Relaxed structures: LaYAuSi3

In LaYAuSi3, one Au atom in 4 was replaced by Cu, Zn or Cd. All runs used one cell of 24 atoms, in which the atoms and the lattice relaxed.

LaYAuSi3 (Fmmm), relaxed in r2SCAN:
{"group": "Fmmm", "cell": {"a": 8.211, "b": 8.66, "c": 14.3}, "sites": [["Au", "8i", 0, 0, 0.33], ["La", "8h", 0, 0.2444, 0], ["Si", "8i", 0, 0, 0.1641], ["Si", "16n", 0.2478, 0, 0.0831], ["Y", "8f", 0.25, 0.25, 0.25]]}

LaYAuSi3 (Fmmm), relaxed in PBEsol:
{"group": "Fmmm", "cell": {"a": 8.18, "b": 8.466, "c": 14.246}, "sites": [["Au", "8i", 0, 0, 0.3301], ["La", "8h", 0, 0.2444, 0], ["Si", "8i", 0, 0, 0.1642], ["Si", "16n", 0.2482, 0, 0.0832], ["Y", "8f", 0.25, 0.25, 0.25]]}

LaYAuSi3 (Fmmm), relaxed in HSE06:
{"group": "Fmmm", "cell": {"a": 8.192, "b": 8.61, "c": 14.292}, "sites": [["Au", "8i", 0, 0, 0.3297], ["La", "8h", 0, 0.2441, 0], ["Si", "8i", 0, 0, 0.1637], ["Si", "16n", 0.2483, 0, 0.0829], ["Y", "8f", 0.25, 0.25, 0.25]]}

LaYAuSi3 (Fmmm), relaxed in HISS:
{"group": "Fmmm", "cell": {"a": 8.165, "b": 8.636, "c": 14.241}, "sites": [["Au", "8i", 0, 0, 0.3297], ["La", "8h", 0, 0.2441, 0], ["Si", "8i", 0, 0, 0.1636], ["Si", "16n", 0.2481, 0, 0.0829], ["Y", "8f", 0.25, 0.25, 0.25]]}

Cu substituting for Au in LaYAuSi3 (Fmmm), 1 in 4, relaxed in r2SCAN:
24
Lattice="8.182 0 0 0 4.3191 -7.1051 0 4.3191 7.1051" pbc="T T T"
Si 2.031 4.319 -5.953
Si 6.151 4.319 -5.953
Si 0 4.319 -4.784
Au 4.091 4.319 -4.701
Au 0 4.319 -2.416
Si 4.091 4.319 -2.335
Si 2.064 4.319 -1.172
Si 6.118 4.319 -1.172
La 0 2.107 -0.004
La 4.091 2.202 -0.014
La 4.091 6.437 -0.014
La 0 6.532 -0.004
Si 2.085 4.319 1.207
Si 6.097 4.319 1.207
Au 0 4.319 2.407
Si 4.091 4.319 2.449
Y 2.066 2.171 3.56
Y 6.116 2.171 3.56
Y 2.066 6.467 3.56
Y 6.116 6.467 3.56
Cu 4.091 4.319 4.711
Si 0 4.319 4.78
Si 2.101 4.319 5.865
Si 6.081 4.319 5.865

Cu substituting for Au in LaYAuSi3 (Fmmm), 1 in 4, relaxed in PBEsol:
24
Lattice="8.1496 0 0 0 4.2229 -7.0765 0 4.2229 7.0765" pbc="T T T"
Si 2.025 4.223 -5.928
Si 6.125 4.223 -5.928
Si 0 4.223 -4.762
Au 4.075 4.223 -4.685
Au 0 4.223 -2.405
Si 4.075 4.223 -2.327
Si 2.053 4.223 -1.168
Si 6.096 4.223 -1.168
La 0 2.06 -0.005
La 4.075 2.153 -0.013
La 4.075 6.292 -0.013
La 0 6.386 -0.005
Si 2.075 4.223 1.201
Si 6.074 4.223 1.201
Au 0 4.223 2.396
Si 4.075 4.223 2.441
Y 2.059 2.124 3.548
Y 6.091 2.124 3.548
Y 2.059 6.322 3.548
Y 6.091 6.322 3.548
Cu 4.075 4.223 4.694
Si 0 4.223 4.761
Si 2.096 4.223 5.84
Si 6.053 4.223 5.84

Cu substituting for Au in LaYAuSi3 (Fmmm), 1 in 4, relaxed in HSE06:
24
Lattice="8.1699 0 0 0 4.2908 -7.1061 0 4.2908 7.1061" pbc="T T T"
Si 2.032 4.291 -5.953
Si 6.138 4.291 -5.953
Si 0 4.291 -4.787
Au 4.085 4.291 -4.697
Au 0 4.291 -2.418
Si 4.085 4.291 -2.33
Si 2.057 4.291 -1.17
Si 6.112 4.291 -1.17
La 0 2.089 -0.002
La 4.085 2.191 -0.013
La 4.085 6.391 -0.013
La 0 6.493 -0.002
Si 2.076 4.291 1.2
Si 6.094 4.291 1.2
Au 0 4.291 2.412
Si 4.085 4.291 2.431
Y 2.058 2.154 3.559
Y 6.112 2.154 3.559
Y 2.058 6.427 3.559
Y 6.112 6.427 3.559
Cu 4.085 4.291 4.707
Si 0 4.291 4.785
Si 2.094 4.291 5.875
Si 6.076 4.291 5.875

Cu substituting for Au in LaYAuSi3 (Fmmm), 1 in 4, relaxed in HISS:
24
Lattice="8.1425 0 0 0 4.3027 -7.083 0 4.3027 7.083" pbc="T T T"
Si 2.024 4.303 -5.932
Si 6.119 4.303 -5.932
Si 0 4.303 -4.774
Au 4.071 4.303 -4.679
Au 0 4.303 -2.411
Si 4.071 4.303 -2.32
Si 2.052 4.303 -1.166
Si 6.09 4.303 -1.166
La 0 2.095 -0.002
La 4.071 2.196 -0.012
La 4.071 6.409 -0.012
La 0 6.511 -0.002
Si 2.069 4.303 1.195
Si 6.073 4.303 1.195
Au 0 4.303 2.404
Si 4.071 4.303 2.418
Y 2.049 2.16 3.546
Y 6.093 2.16 3.546
Y 2.049 6.446 3.546
Y 6.093 6.446 3.546
Cu 4.071 4.303 4.69
Si 0 4.303 4.771
Si 2.083 4.303 5.858
Si 6.06 4.303 5.858

Zn substituting for Au in LaYAuSi3 (Fmmm), 1 in 4, relaxed in r2SCAN:
24
Lattice="8.2019 0 0 0 4.3206 -7.1194 0 4.3206 7.1194" pbc="T T T"
Si 2.037 4.321 -5.944
Si 6.165 4.321 -5.944
Si 0 4.321 -4.782
Au 4.101 4.321 -4.707
Au 0 4.321 -2.414
Si 4.101 4.321 -2.342
Si 2.071 4.321 -1.18
Si 6.131 4.321 -1.18
La 0 2.107 -0.002
La 4.101 2.202 -0.014
La 4.101 6.439 -0.014
La 0 6.535 -0.002
Si 2.079 4.321 1.2
Si 6.123 4.321 1.2
Au 0 4.321 2.403
Si 4.101 4.321 2.388
Y 2.066 2.169 3.565
Y 6.136 2.169 3.565
Y 2.066 6.472 3.565
Y 6.136 6.472 3.565
Zn 4.101 4.321 4.722
Si 0 4.321 4.771
Si 2.056 4.321 5.91
Si 6.145 4.321 5.91

Zn substituting for Au in LaYAuSi3 (Fmmm), 1 in 4, relaxed in PBEsol:
24
Lattice="8.1736 0 0 0 4.2166 -7.0954 0 4.2166 7.0954" pbc="T T T"
Si 2.031 4.217 -5.923
Si 6.142 4.217 -5.923
Si 0 4.217 -4.763
Au 4.087 4.217 -4.693
Au 0 4.217 -2.404
Si 4.087 4.217 -2.335
Si 2.06 4.217 -1.176
Si 6.113 4.217 -1.176
La 0 2.056 -0.003
La 4.087 2.149 -0.013
La 4.087 6.284 -0.013
La 0 6.378 -0.003
Si 2.069 4.217 1.194
Si 6.105 4.217 1.194
Au 0 4.217 2.393
Si 4.087 4.217 2.382
Y 2.058 2.12 3.554
Y 6.115 2.12 3.554
Y 2.058 6.314 3.554
Y 6.115 6.314 3.554
Zn 4.087 4.217 4.707
Si 0 4.217 4.754
Si 2.054 4.217 5.888
Si 6.12 4.217 5.888

Zn substituting for Au in LaYAuSi3 (Fmmm), 1 in 4, relaxed in HSE06:
24
Lattice="8.1895 0 0 0 4.2933 -7.1193 0 4.2933 7.1193" pbc="T T T"
Si 2.036 4.293 -5.942
Si 6.153 4.293 -5.942
Si 0 4.293 -4.783
Au 4.095 4.293 -4.703
Au 0 4.293 -2.415
Si 4.095 4.293 -2.339
Si 2.065 4.293 -1.179
Si 6.124 4.293 -1.179
La 0 2.09 -0.001
La 4.095 2.191 -0.014
La 4.095 6.396 -0.014
La 0 6.496 -0.001
Si 2.07 4.293 1.194
Si 6.12 4.293 1.194
Au 0 4.293 2.405
Si 4.095 4.293 2.373
Y 2.058 2.154 3.564
Y 6.131 2.154 3.564
Y 2.058 6.433 3.564
Y 6.131 6.433 3.564
Zn 4.095 4.293 4.721
Si 0 4.293 4.772
Si 2.048 4.293 5.919
Si 6.142 4.293 5.919

Zn substituting for Au in LaYAuSi3 (Fmmm), 1 in 4, relaxed in HISS:
24
Lattice="8.1563 0 0 0 4.3087 -7.0946 0 4.3087 7.0946" pbc="T T T"
Si 2.027 4.309 -5.922
Si 6.129 4.309 -5.922
Si 0 4.309 -4.77
Au 4.078 4.309 -4.684
Au 0 4.309 -2.409
Si 4.078 4.309 -2.328
Si 2.059 4.309 -1.175
Si 6.098 4.309 -1.175
La 0 2.099 -0.001
La 4.078 2.198 -0.014
La 4.078 6.42 -0.014
La 0 6.518 -0.001
Si 2.062 4.309 1.189
Si 6.094 4.309 1.189
Au 0 4.309 2.399
Si 4.078 4.309 2.364
Y 2.051 2.16 3.551
Y 6.106 2.16 3.551
Y 2.051 6.458 3.551
Y 6.106 6.458 3.551
Zn 4.078 4.309 4.703
Si 0 4.309 4.758
Si 2.038 4.309 5.9
Si 6.118 4.309 5.9

Cd substituting for Au in LaYAuSi3 (Fmmm), 1 in 4, relaxed in r2SCAN:
24
Lattice="8.2476 0 0 0 4.3292 -7.1754 0 4.3292 7.1754" pbc="T T T"
Si 2.043 4.329 -5.959
Si 6.204 4.329 -5.959
Si 0 4.329 -4.801
Au 4.124 4.329 -4.733
Y 2.038 2.182 -3.602
Y 6.21 2.182 -3.602
Y 2.038 6.476 -3.602
Y 6.21 6.476 -3.602
Au 0 4.329 -2.421
Si 4.124 4.329 -2.358
Si 2.082 4.329 -1.198
Si 6.165 4.329 -1.198
La 0 2.116 0.01
La 4.124 2.215 0
La 4.124 6.444 0
La 0 6.542 0.01
Si 2.069 4.329 1.184
Si 6.179 4.329 1.184
Si 4.124 4.329 2.289
Au 0 4.329 2.428
Cd 4.124 4.329 4.74
Si 0 4.329 4.799
Si 1.989 4.329 6.019
Si 6.258 4.329 6.019

Cd substituting for Au in LaYAuSi3 (Fmmm), 1 in 4, relaxed in PBEsol:
24
Lattice="8.2203 0 0 0 4.2238 -7.1484 0 4.2238 7.1484" pbc="T T T"
Si 2.04 4.224 -5.937
Si 6.181 4.224 -5.937
Si 0 4.224 -4.782
Au 4.11 4.224 -4.718
Y 2.032 2.125 -3.587
Y 6.188 2.125 -3.587
Y 2.032 6.323 -3.587
Y 6.188 6.323 -3.587
Au 0 4.224 -2.41
Si 4.11 4.224 -2.35
Si 2.072 4.224 -1.193
Si 6.148 4.224 -1.193
La 0 2.063 0.008
La 4.11 2.16 0.002
La 4.11 6.287 0.002
La 0 6.384 0.008
Si 2.059 4.224 1.181
Si 6.161 4.224 1.181
Si 4.11 4.224 2.287
Au 0 4.224 2.414
Cd 4.11 4.224 4.724
Si 0 4.224 4.779
Si 1.989 4.224 5.992
Si 6.231 4.224 5.992

Cd substituting for Au in LaYAuSi3 (Fmmm), 1 in 4, relaxed in HSE06:
24
Lattice="8.2301 0 0 0 4.3036 -7.1715 0 4.3036 7.1715" pbc="T T T"
Si 2.042 4.304 -5.958
Si 6.188 4.304 -5.958
Si 0 4.304 -4.802
Au 4.115 4.304 -4.728
Y 2.032 2.17 -3.6
Y 6.198 2.17 -3.6
Y 2.032 6.438 -3.6
Y 6.198 6.438 -3.6
Au 0 4.304 -2.422
Si 4.115 4.304 -2.353
Si 2.075 4.304 -1.195
Si 6.155 4.304 -1.195
La 0 2.101 0.01
La 4.115 2.204 0
La 4.115 6.403 0
La 0 6.507 0.01
Si 2.061 4.304 1.18
Si 6.17 4.304 1.18
Si 4.115 4.304 2.284
Au 0 4.304 2.429
Cd 4.115 4.304 4.737
Si 0 4.304 4.8
Si 1.987 4.304 6.019
Si 6.244 4.304 6.019

Cd substituting for Au in LaYAuSi3 (Fmmm), 1 in 4, relaxed in HISS:
24
Lattice="8.197 0 0 0 4.3196 -7.1474 0 4.3196 7.1474" pbc="T T T"
Si 2.032 4.32 -5.94
Si 6.165 4.32 -5.94
Si 0 4.32 -4.789
Au 4.099 4.32 -4.71
Y 2.025 2.18 -3.588
Y 6.172 2.18 -3.588
Y 2.025 6.46 -3.588
Y 6.172 6.46 -3.588
Au 0 4.32 -2.417
Si 4.099 4.32 -2.343
Si 2.068 4.32 -1.19
Si 6.129 4.32 -1.19
La 0 2.11 0.01
La 4.099 2.212 -0.001
La 4.099 6.427 -0.001
La 0 6.529 0.01
Si 2.054 4.32 1.176
Si 6.143 4.32 1.176
Si 4.099 4.32 2.275
Au 0 4.32 2.425
Cd 4.099 4.32 4.72
Si 0 4.32 4.788
Si 1.977 4.32 6
Si 6.22 4.32 6
